Relaxed structures: InGa2Sb3

The Ga and In atoms of InGa2Sb3 were arranged in different patterns on the sites that they share. All patterns used one cell of 12 atoms with 6 of these sites, and the atoms and the lattice relaxed.

InGa2Sb3 (Cm), Cm order with 44% unlike pairs, relaxed in PBEsol (VASP):
{"group": "Cm", "cell": {"a": 22.951, "b": 4.423, "c": 7.662, "beta": 109.41}, "sites": [["Ga", "2a", 0.0001, 0, 0.9996], ["Ga", "2a", 0.0004, 0.5, 0.5], ["Ga", "2a", 0.1651, 0.5, 0.9943], ["Ga", "2a", 0.335, 0, 0.0043], ["In", "2a", 0.1656, 0, 0.5036], ["In", "2a", 0.3341, 0.5, 0.5001], ["Sb", "2a", 0.0369, 0, 0.3707], ["Sb", "2a", 0.0408, 0.5, 0.8725], ["Sb", "2a", 0.2058, 0.5, 0.3584], ["Sb", "2a", 0.2109, 0, 0.8907], ["Sb", "2a", 0.3762, 0.5, 0.8871], ["Sb", "2a", 0.3791, 0, 0.3688]]}

InGa2Sb3 (Cm), Cm order with 50% unlike pairs, relaxed in PBEsol (VASP):
{"group": "Cm", "cell": {"a": 22.942, "b": 4.419, "c": 7.661, "beta": 109.42}, "sites": [["Ga", "2a", 0.0001, 0, 0.0047], ["Ga", "2a", 0.0004, 0.5, 0.4956], ["Ga", "2a", 0.1654, 0.5, 0.3292], ["Ga", "2a", 0.3351, 0.5, 0.1721], ["In", "2a", 0.165, 0, 0.8344], ["In", "2a", 0.3342, 0, 0.6651], ["Sb", "2a", 0.0352, 0, 0.7037], ["Sb", "2a", 0.0425, 0.5, 0.2067], ["Sb", "2a", 0.2045, 0, 0.5264], ["Sb", "2a", 0.2125, 0.5, 0.058], ["Sb", "2a", 0.3777, 0.5, 0.8921], ["Sb", "2a", 0.378, 0, 0.3653]]}

InGa2Sb3 (Cm), relaxed in PBEsol (VASP):
{"group": "Cm", "cell": {"a": 7.642, "b": 4.426, "c": 10.849, "beta": 90.11}, "sites": [["Ga", "2a", 0.333, 0, 0.6721], ["Ga", "2a", 0.4995, 0.5, 0.9938], ["In", "2a", 0.1664, 0.5, 0.3352], ["Sb", "2a", 0.1666, 0.5, 0.5946], ["Sb", "2a", 0.3331, 0, 0.9165], ["Sb", "2a", 0.5, 0.5, 0.2374]]}
